Orthorhombic LaSc3O6 from first principles

The starting structure is that of LaAlO3 (Imma), with half of the La replaced by Sc and Al replaced by Sc in one ordered arrangement.

How was it computed?
Structure relaxed by r2SCAN in the program VASP. Also run on that structure: mBJ (VASP). Relaxed separately: PBEsol (VASP) and the machine-learned potential SevenNet-0+D3(BJ).

Computing times, on virtual CPUs of a shared Intel Xeon server
Method | k-points | One run
r2SCAN (VASP) | 6×6×6 | 4.7 min on 2 CPUs
PBEsol (VASP) | 6×6×6 | 4.5 min on 1 CPU
mBJ (VASP) | 6×6×6 | 13 min on 1 CPU
SevenNet-0+D3(BJ) | n/a | under 1 s on 1 CPU
One run is the wall time to compute the 10-atom cell from scratch, at fixed geometry with those k-points, plus any analysis of its bands, orbitals and charges, which differs between methods.

A machine-learned potential finds that this structure, once disturbed, distorts and gains at least 6 meV per atom.

Where are the atoms?
Orthorhombic, Imm2 (No. 44), with a = 5.712 Å, b = 8.014 Å, c = 5.499 Å
O 8e (0.270, 0.173, 0.272), 2b (0, 1/2, 0.330), 2a (0, 0, 0.612)
Sc 4d (0, 0.249, 0.499), 2b (1/2, 0, 0.451)
La 2a (0, 0, 0.018)

La has 5 O at 2.23 to 2.50 Å.

What does the calculation predict?
Property | r2SCAN | mBJ | PBEsol | SevenNet-0+D3(BJ)
Band gap (eV) | 4.14 | 4.25 | 3.57 | n/a
Formation energy (eV/atom) | −3.774 | n/a | −3.546 | −3.579
Volume per atom (Å³) | 12.59 | n/a | 12.35 | 12.51
Harmonic-mean electron mass (m_e) | 2.102 | n/a | 1.684 | n/a
Harmonic-mean hole mass (m_e) | 1.13 | 1.41 | 1.06 | n/a

In r2SCAN the gap is direct; the valence edge is mainly O p; the conduction edge is mainly Sc d. r2SCAN in the program GPAW has no result, as it didn't converge within the allowed steps.

What is known of its stability?
At 0 K, SevenNet-0+D3(BJ) finds it unstable, with imaginary vibration at the zone centre (down to 32i cm⁻¹).